Monoclinic ScVB2 from first principles

The starting structure is that of TiB (Pnma), with Ti replaced by equal parts of Sc and V in one ordered arrangement.

Method
We optimised the atoms and lattice with plane-wave PBEsol in Quantum ESPRESSO, keeping the symmetry. For comparison we relaxed it with the machine-learned potential PET-OMat-S.

Computing times, on virtual CPUs of a shared server
Method | k-points | One run
PBEsol (Quantum ESPRESSO) | 8×12×6 | 4.3 min on 8 CPUs
r2SCAN+rVV10 (VASP) | 8×12×6 | not given
PET-OMat-S | n/a | under 1 s on 1 CPU
One run is the wall time to compute the 8-atom cell from scratch, at fixed geometry with those k-points, plus any analysis of its bands, orbitals and charges, which differs between methods.

The density of states is a broadened average over interpolated bands, and can be 20% or more from the value at the Fermi level itself.

Structure
The crystal is monoclinic (P21/m). Its primitive cell in POSCAR format:
ScVB2
1.0
4.6058 0 -0.1572
0 3.0496 0
-0.2107 0 6.1065
B Sc V
4 2 2
Direct
0.9006 0.75 0.5218
0.0994 0.25 0.4782
0.4066 0.25 0.9658
0.5934 0.75 0.0342
0.8733 0.25 0.8184
0.1267 0.75 0.1816
0.3767 0.75 0.6753
0.6232 0.25 0.3247

Properties
Property | Method and value
Formation energy (eV/atom) | PBEsol gives −0.567, PET-OMat-S gives −0.523
Volume per atom (Å³) | PBEsol gives 10.71, PET-OMat-S gives 10.96
Bulk modulus (GPa) | PET-OMat-S gives 166
Density of states at E_F (states/eV per atom) | PBEsol gives 0.62

It has no band gap in PBEsol, and the states at the Fermi level are mainly V d and Sc d.

Stability
At 0 K, PET-OMat-S finds no imaginary vibration in a supercell of 32 atoms.